Relaxed structures: TaCo

Biaxial strain was applied to TaCo in the (001) plane. Positive strain is tensile. The atoms and the rest of the lattice relaxed, so that the only stress is the imposed one.

TaCo (Pm-3m), spin-polarized, not the ground state, relaxed in SOGGA (VASP):
{"group": "Pm-3m", "cell": {"a": 3.033}, "sites": [["Co", "1b", 0.5, 0.5, 0.5], ["Ta", "1a", 0, 0, 0]]}

TaCo (Pm-3m), -1% biaxial strain in the (001) plane, spin-polarized, not the ground state, relaxed in PBEsol (VASP):
{"group": "P4/mmm", "cell": {"a": 3.007, "c": 3.091}, "sites": [["Co", "1d", 0.5, 0.5, 0.5], ["Ta", "1a", 0, 0, 0]]}

TaCo (Pm-3m), -1% biaxial strain in the (001) plane, spin-polarized, not the ground state, relaxed in SOGGA (VASP):
{"group": "P4/mmm", "cell": {"a": 3.002, "c": 3.082}, "sites": [["Co", "1d", 0.5, 0.5, 0.5], ["Ta", "1a", 0, 0, 0]]}

TaCo (Pm-3m), -1% biaxial strain in the (001) plane, spin-polarized, not the ground state, relaxed in LDA (our DFT code) (doubtful):
{"group": "P4/mmm", "cell": {"a": 2.966, "c": 3.066}, "sites": [["Co", "1d", 0.5, 0.5, 0.5], ["Ta", "1a", 0, 0, 0]]}

TaCo (Pm-3m), -1% biaxial strain in the (001) plane, spin-polarized, not the ground state, relaxed in r2SCAN (our DFT code):
{"group": "P4/mmm", "cell": {"a": 3.04, "c": 3.102}, "sites": [["Co", "1d", 0.5, 0.5, 0.5], ["Ta", "1a", 0, 0, 0]]}

TaCo (Pm-3m), -1% biaxial strain in the (001) plane, spin-polarized, not the ground state, relaxed in HSE06 (our DFT code) (doubtful):
{"group": "P4/mmm", "cell": {"a": 3.055, "c": 3.115}, "sites": [["Co", "1d", 0.5, 0.5, 0.5], ["Ta", "1a", 0, 0, 0]]}

TaCo (Pm-3m), -2% biaxial strain in the (001) plane, spin-polarized, not the ground state, relaxed in PBEsol (VASP) (doubtful):
{"group": "P4/mmm", "cell": {"a": 2.977, "c": 3.159}, "sites": [["Co", "1d", 0.5, 0.5, 0.5], ["Ta", "1a", 0, 0, 0]]}

TaCo (Pm-3m), -2% biaxial strain in the (001) plane, spin-polarized, not the ground state, relaxed in SOGGA (VASP):
{"group": "P4/mmm", "cell": {"a": 2.972, "c": 3.149}, "sites": [["Co", "1d", 0.5, 0.5, 0.5], ["Ta", "1a", 0, 0, 0]]}

TaCo (Pm-3m), -2% biaxial strain in the (001) plane, spin-polarized, not the ground state, relaxed in LDA (our DFT code) (doubtful):
{"group": "P4/mmm", "cell": {"a": 2.936, "c": 3.137}, "sites": [["Co", "1d", 0.5, 0.5, 0.5], ["Ta", "1a", 0, 0, 0]]}

TaCo (Pm-3m), -2% biaxial strain in the (001) plane, spin-polarized, not the ground state, relaxed in r2SCAN (our DFT code) (doubtful):
{"group": "P4/mmm", "cell": {"a": 3.009, "c": 3.134}, "sites": [["Co", "1d", 0.5, 0.5, 0.5], ["Ta", "1a", 0, 0, 0]]}

TaCo (Pm-3m), -2% biaxial strain in the (001) plane, spin-polarized, not the ground state, relaxed in HSE06 (our DFT code) (doubtful):
{"group": "P4/mmm", "cell": {"a": 3.024, "c": 3.145}, "sites": [["Co", "1d", 0.5, 0.5, 0.5], ["Ta", "1a", 0, 0, 0]]}

TaCo (Pm-3m), -3% biaxial strain in the (001) plane, spin-polarized, not the ground state, relaxed in PBEsol (VASP) (doubtful):
{"group": "P4/mmm", "cell": {"a": 2.946, "c": 3.219}, "sites": [["Co", "1d", 0.5, 0.5, 0.5], ["Ta", "1a", 0, 0, 0]]}

TaCo (Pm-3m), -3% biaxial strain in the (001) plane, spin-polarized, not the ground state, relaxed in SOGGA (VASP) (doubtful):
{"group": "P4/mmm", "cell": {"a": 2.942, "c": 3.21}, "sites": [["Co", "1d", 0.5, 0.5, 0.5], ["Ta", "1a", 0, 0, 0]]}

TaCo (Pm-3m), -3% biaxial strain in the (001) plane, spin-polarized, not the ground state, relaxed in LDA (our DFT code) (doubtful):
{"group": "P4/mmm", "cell": {"a": 2.906, "c": 3.216}, "sites": [["Co", "1d", 0.5, 0.5, 0.5], ["Ta", "1a", 0, 0, 0]]}

TaCo (Pm-3m), -3% biaxial strain in the (001) plane, spin-polarized, not the ground state, relaxed in r2SCAN (our DFT code) (doubtful):
{"group": "P4/mmm", "cell": {"a": 2.979, "c": 3.17}, "sites": [["Co", "1d", 0.5, 0.5, 0.5], ["Ta", "1a", 0, 0, 0]]}

TaCo (Pm-3m), -3% biaxial strain in the (001) plane, spin-polarized, not the ground state, relaxed in HSE06 (our DFT code) (doubtful):
{"group": "P4/mmm", "cell": {"a": 2.993, "c": 3.176}, "sites": [["Co", "1d", 0.5, 0.5, 0.5], ["Ta", "1a", 0, 0, 0]]}

TaCo (Pm-3m), -3% biaxial strain in the (001) plane, other dimensions held, spin-polarized, not the ground state, relaxed in PBEsol (VASP):
{"group": "P4/mmm", "cell": {"a": 2.946, "c": 3.037}, "sites": [["Co", "1d", 0.5, 0.5, 0.5], ["Ta", "1a", 0, 0, 0]]}

TaCo (Pm-3m), -3% biaxial strain in the (001) plane, other dimensions held, spin-polarized, not the ground state, relaxed in SOGGA (VASP):
{"group": "P4/mmm", "cell": {"a": 2.942, "c": 3.033}, "sites": [["Co", "1d", 0.5, 0.5, 0.5], ["Ta", "1a", 0, 0, 0]]}

TaCo (Pm-3m), -3% biaxial strain in the (001) plane, other dimensions held, spin-polarized, not the ground state, relaxed in LDA (our DFT code):
{"group": "P4/mmm", "cell": {"a": 2.906, "c": 2.996}, "sites": [["Co", "1d", 0.5, 0.5, 0.5], ["Ta", "1a", 0, 0, 0]]}

TaCo (Pm-3m), -3% biaxial strain in the (001) plane, other dimensions held, spin-polarized, not the ground state, relaxed in r2SCAN (our DFT code) (doubtful):
{"group": "P4/mmm", "cell": {"a": 2.979, "c": 3.071}, "sites": [["Co", "1d", 0.5, 0.5, 0.5], ["Ta", "1a", 0, 0, 0]]}

TaCo (Pm-3m), -3% biaxial strain in the (001) plane, other dimensions held, spin-polarized, not the ground state, relaxed in HSE06 (our DFT code) (doubtful):
{"group": "P4/mmm", "cell": {"a": 2.993, "c": 3.086}, "sites": [["Co", "1d", 0.5, 0.5, 0.5], ["Ta", "1a", 0, 0, 0]]}
